Relaxed structures: Ta4NbMo3

One point defect at a time was put into Ta4NbMo3: Mo-on-Ta antisite (next to 4 Mo and 4 Nb); Nb-on-Ta antisite (next to 6 Mo, 2 Nb and 6 Ta); He interstitial. The perfect cell has 32 atoms. Its lattice was held, and the atoms relaxed.

A neutral Mo-on-Ta antisite (next to 4 Mo and 4 Nb) in Ta4NbMo3 (Pmmm), 32-atom cell, relaxed in r2SCAN:
{"group": "Fmmm", "cell": {"a": 9.16, "b": 12.946, "c": 18.317}, "sites": [["Mo", "4a", 0, 0, 0], ["Mo", "16k", 0.25, 0.1253, 0.25], ["Mo", "16m", 0, 0.1242, 0.1239], ["Mo", "16m", 0, 0.1253, 0.3755], ["Nb", "16o", 0.2445, 0.1227, 0], ["Ta", "4b", 0, 0, 0.5], ["Ta", "8c", 0, 0.25, 0.25], ["Ta", "8h", 0, 0.2475, 0.5], ["Ta", "8i", 0, 0, 0.25], ["Ta", "16j", 0.25, 0.25, 0.1284], ["Ta", "16n", 0.2492, 0, 0.3708]]}

A neutral Mo-on-Ta antisite (next to 4 Mo and 4 Nb) in Ta4NbMo3 (Pmmm), 32-atom cell, relaxed in PBEsol:
{"group": "Fmmm", "cell": {"a": 9.091, "b": 12.866, "c": 18.189}, "sites": [["Mo", "4a", 0, 0, 0], ["Mo", "16k", 0.25, 0.1253, 0.25], ["Mo", "16m", 0, 0.1242, 0.1242], ["Mo", "16m", 0, 0.1253, 0.3753], ["Nb", "16o", 0.2455, 0.1231, 0], ["Ta", "4b", 0, 0, 0.5], ["Ta", "8c", 0, 0.25, 0.25], ["Ta", "8h", 0, 0.2484, 0.5], ["Ta", "8i", 0, 0, 0.25], ["Ta", "16j", 0.25, 0.25, 0.128], ["Ta", "16n", 0.2495, 0, 0.3714]]}

A neutral Nb-on-Ta antisite (next to 6 Mo, 2 Nb and 6 Ta) in Ta4NbMo3 (Pmmm), 32-atom cell, relaxed in r2SCAN:
{"group": "Fmm2", "cell": {"a": 9.16, "b": 12.946, "c": 18.317}, "sites": [["Mo", "8c", 0, 0.1248, 0.9997], ["Mo", "8c", 0, 0.1251, 0.5001], ["Mo", "16e", 0.2499, 0.1248, 0.8748], ["Mo", "16e", 0.2499, 0.1251, 0.1252], ["Nb", "4a", 0, 0, 0.8786], ["Nb", "8c", 0, 0.1246, 0.7504], ["Nb", "8c", 0, 0.1253, 0.2499], ["Ta", "4a", 0, 0, 0.1209], ["Ta", "4a", 0, 0, 0.3788], ["Ta", "4a", 0, 0, 0.6214], ["Ta", "8b", 0.25, 0.25, 0.2501], ["Ta", "8b", 0.25, 0.25, 0.5], ["Ta", "8c", 0, 0.2493, 0.3789], ["Ta", "8c", 0, 0.2499, 0.6212], ["Ta", "8d", 0.2491, 0, 0.2496], ["Ta", "8d", 0.2493, 0, 0.5003]]}

A neutral Nb-on-Ta antisite (next to 6 Mo, 2 Nb and 6 Ta) in Ta4NbMo3 (Pmmm), 32-atom cell, relaxed in PBEsol:
{"group": "Fmm2", "cell": {"a": 9.091, "b": 12.866, "c": 18.189}, "sites": [["Mo", "8c", 0, 0.1248, 0.5003], ["Mo", "8c", 0, 0.1251, 0.9999], ["Mo", "16e", 0.2498, 0.1248, 0.6249], ["Mo", "16e", 0.2499, 0.1251, 0.3751], ["Nb", "4a", 0, 0, 0.6218], ["Nb", "8c", 0, 0.1247, 0.7497], ["Nb", "8c", 0, 0.1252, 0.25], ["Ta", "4a", 0, 0, 0.1216], ["Ta", "4a", 0, 0, 0.3786], ["Ta", "4a", 0, 0, 0.8782], ["Ta", "8b", 0.25, 0.25, 0], ["Ta", "8b", 0.25, 0.25, 0.2499], ["Ta", "8c", 0, 0.2494, 0.1216], ["Ta", "8c", 0, 0.2499, 0.8783], ["Ta", "8d", 0.2493, 0, 0.2503], ["Ta", "8d", 0.2494, 0, 0.9997]]}

A neutral He interstitial in Ta4NbMo3 (Pmmm), 32-atom cell, relaxed in r2SCAN:
33
Lattice="-6.4728 4.5801 0 6.4728 4.5801 0 0 4.5801 -9.1583" pbc="T T T"
Ta -0.008 4.576 -9.106
Nb 1.636 6.828 -9.114
Nb -1.618 6.858 -9.11
Ta 3.244 9.156 -9.106
Nb 1.6 11.408 -9.114
Nb -1.618 11.55 -9.144
He -1.619 9.76 -8.501
Mo -1.618 4.573 -6.813
Mo 1.614 4.562 -6.811
Mo 1.622 9.142 -6.811
Ta -3.24 6.849 -6.745
Ta 0.003 6.848 -6.745
Ta 3.226 6.866 -6.731
Mo -1.618 9.101 -6.699
Ta 0.011 11.446 -6.731
Ta -3.233 4.562 -4.531
Ta -0.003 4.562 -4.531
Ta 3.236 4.561 -4.512
Mo -4.852 6.852 -4.524
Mo -1.618 6.853 -4.513
Mo 1.616 6.852 -4.524
Mo 4.855 6.859 -4.525
Ta 0 9.141 -4.512
Ta -0.002 2.274 -2.311
Mo -1.618 4.556 -2.254
Mo 1.636 4.554 -2.255
Ta -3.232 6.847 -2.313
Ta -0.004 6.847 -2.313
Ta 3.238 6.855 -2.311
Mo 1.6 9.134 -2.255
Mo 4.855 4.574 -2.231
Ta -3.363 4.511 -0.011
Ta 0.126 4.511 -0.011

A neutral He interstitial in Ta4NbMo3 (Pmmm), 32-atom cell, relaxed in PBEsol:
33
Lattice="-6.4332 4.5455 0 6.4332 4.5455 0 0 4.5455 -9.0943" pbc="T T T"
Nb -1.608 11.462 -9.08
Ta -0.005 4.543 -9.041
Nb -1.608 6.807 -9.044
Nb 1.625 6.777 -9.05
Ta 3.222 9.088 -9.041
Nb 1.592 11.322 -9.05
He -1.608 9.686 -8.443
Mo -1.608 4.537 -6.762
Mo 1.604 4.527 -6.759
Mo 1.612 9.073 -6.759
Ta -3.221 6.795 -6.705
Ta 0.004 6.795 -6.705
Ta 3.207 6.811 -6.695
Mo -1.608 9.033 -6.651
Ta 0.009 11.356 -6.695
Ta -3.214 4.527 -4.5
Ta -0.003 4.527 -4.5
Ta 3.215 4.527 -4.48
Mo -4.823 6.8 -4.493
Mo -1.608 6.801 -4.484
Mo 1.606 6.8 -4.493
Mo 4.825 6.807 -4.494
Ta 0.002 9.072 -4.48
Ta -0.001 2.257 -2.287
Ta -3.213 6.797 -2.289
Ta -0.004 6.797 -2.289
Ta 3.218 6.803 -2.287
Mo -1.608 4.523 -2.241
Mo 1.626 4.52 -2.244
Mo 4.825 4.539 -2.22
Mo 1.59 9.066 -2.244
Ta -3.339 4.478 -0.007
Ta 0.123 4.478 -0.007
